Relaxed structures: HfNbNO3

Biaxial strain was applied to HfNbNO3 in the (001) plane. Positive strain is tensile. Indices refer to the conventional cell of the ordered crystal (P21). The atoms and the rest of the lattice relaxed, so that the only stress is the imposed one.

HfNbNO3 (P21), -0.5% biaxial strain in the (001) plane, relaxed in r2SCAN (VASP):
{"group": "P2_1", "cell": {"a": 5.02, "b": 5.054, "c": 5.3, "beta": 98.93}, "sites": [["Hf", "2a", 0.2796, 0.9601, 0.4653], ["N", "2a", 0.4481, 0.2639, 0.2059], ["Nb", "2a", 0.2886, 0.5539, 0.9663], ["O", "2a", 0.0582, 0.8013, 0.1083], ["O", "2a", 0.0692, 0.6679, 0.61], ["O", "2a", 0.4453, 0.2538, 0.7217]]}

HfNbNO3 (P21), -0.5% biaxial strain in the (001) plane, relaxed in PBEsol (VASP):
{"group": "P2_1", "cell": {"a": 4.995, "b": 5.043, "c": 5.27, "beta": 99.18}, "sites": [["Hf", "2a", 0.2819, 0.9596, 0.4642], ["N", "2a", 0.4455, 0.2644, 0.2092], ["Nb", "2a", 0.2894, 0.5547, 0.9656], ["O", "2a", 0.0584, 0.8055, 0.1041], ["O", "2a", 0.0717, 0.6636, 0.6068], ["O", "2a", 0.4434, 0.2532, 0.7261]]}

HfNbNO3 (P21), -1% biaxial strain in the (001) plane, relaxed in r2SCAN (VASP):
{"group": "P2_1", "cell": {"a": 4.995, "b": 5.028, "c": 5.317, "beta": 98.71}, "sites": [["Hf", "2a", 0.2799, 0.9606, 0.4654], ["N", "2a", 0.4472, 0.2637, 0.2057], ["Nb", "2a", 0.2884, 0.5532, 0.9663], ["O", "2a", 0.0574, 0.8004, 0.1096], ["O", "2a", 0.069, 0.6692, 0.6112], ["O", "2a", 0.4444, 0.2538, 0.7218]]}

HfNbNO3 (P21), -1% biaxial strain in the (001) plane, relaxed in PBEsol (VASP):
{"group": "P2_1", "cell": {"a": 4.97, "b": 5.018, "c": 5.287, "beta": 98.98}, "sites": [["Hf", "2a", 0.2823, 0.9598, 0.4644], ["N", "2a", 0.4445, 0.2642, 0.2091], ["Nb", "2a", 0.2894, 0.5542, 0.9656], ["O", "2a", 0.0578, 0.8048, 0.1053], ["O", "2a", 0.0715, 0.6648, 0.6079], ["O", "2a", 0.4425, 0.2531, 0.7263]]}

HfNbNO3 (P21), -1.5% biaxial strain in the (001) plane, relaxed in r2SCAN (VASP):
{"group": "P2_1", "cell": {"a": 4.97, "b": 5.003, "c": 5.335, "beta": 98.5}, "sites": [["Hf", "2a", 0.2802, 0.9611, 0.4656], ["N", "2a", 0.4463, 0.2633, 0.2054], ["Nb", "2a", 0.2882, 0.5526, 0.9664], ["O", "2a", 0.0566, 0.7993, 0.111], ["O", "2a", 0.0686, 0.6708, 0.6125], ["O", "2a", 0.4436, 0.2538, 0.7218]]}

HfNbNO3 (P21), -1.5% biaxial strain in the (001) plane, relaxed in PBEsol (VASP):
{"group": "P2_1", "cell": {"a": 4.945, "b": 4.993, "c": 5.306, "beta": 98.79}, "sites": [["Hf", "2a", 0.2827, 0.9601, 0.4645], ["N", "2a", 0.4435, 0.264, 0.209], ["Nb", "2a", 0.2893, 0.5538, 0.9656], ["O", "2a", 0.0572, 0.804, 0.1066], ["O", "2a", 0.0713, 0.666, 0.609], ["O", "2a", 0.4415, 0.2529, 0.7265]]}

HfNbNO3 (P21), -1.5% biaxial strain in the (001) plane, other dimensions held, relaxed in r2SCAN (VASP):
{"group": "P2_1", "cell": {"a": 4.97, "b": 5.003, "c": 5.281, "beta": 99.02}, "sites": [["Hf", "2a", 0.281, 0.9607, 0.4648], ["N", "2a", 0.4451, 0.2635, 0.208], ["Nb", "2a", 0.2888, 0.5531, 0.9661], ["O", "2a", 0.0569, 0.8018, 0.108], ["O", "2a", 0.0698, 0.6679, 0.6091], ["O", "2a", 0.443, 0.2539, 0.7243]]}

HfNbNO3 (P21), -1.5% biaxial strain in the (001) plane, other dimensions held, relaxed in PBEsol (VASP):
{"group": "P2_1", "cell": {"a": 4.945, "b": 4.993, "c": 5.25, "beta": 99.25}, "sites": [["Hf", "2a", 0.2834, 0.9599, 0.4639], ["N", "2a", 0.4425, 0.2642, 0.2111], ["Nb", "2a", 0.2897, 0.5542, 0.9653], ["O", "2a", 0.0575, 0.8067, 0.1033], ["O", "2a", 0.0726, 0.6628, 0.6053], ["O", "2a", 0.4408, 0.2531, 0.7284]]}
